Relaxed structures: SnC

Hydrostatic pressure was applied to SnC. The atoms and the lattice relaxed at each pressure.

SnC (P63mc), at 4 GPa, relaxed in PBEsol:
{"group": "P6_3mc", "cell": {"a": 3.523, "c": 11.522}, "sites": [["C", "2a", 0, 0, 0.0004], ["C", "2b", "1/3", "2/3", 0.25], ["Sn", "2a", 0, 0, 0.1878], ["Sn", "2b", "1/3", "2/3", 0.4378]]}

SnC (P63mc), at 8 GPa, relaxed in PBEsol:
{"group": "P6_3mc", "cell": {"a": 3.495, "c": 11.428}, "sites": [["C", "2a", 0, 0, 0.0004], ["C", "2b", "1/3", "2/3", 0.25], ["Sn", "2a", 0, 0, 0.1878], ["Sn", "2b", "1/3", "2/3", 0.4378]]}

SnC (P63mc), at 12 GPa, relaxed in PBEsol:
{"group": "P6_3mc", "cell": {"a": 3.469, "c": 11.344}, "sites": [["C", "2a", 0, 0, 0.0004], ["C", "2b", "1/3", "2/3", 0.25], ["Sn", "2a", 0, 0, 0.1878], ["Sn", "2b", "1/3", "2/3", 0.4378]]}

SnC (P63mc), at 16 GPa, relaxed in PBEsol:
{"group": "P6_3mc", "cell": {"a": 3.445, "c": 11.268}, "sites": [["C", "2a", 0, 0, 0.0004], ["C", "2b", "1/3", "2/3", 0.25], ["Sn", "2a", 0, 0, 0.1878], ["Sn", "2b", "1/3", "2/3", 0.4377]]}
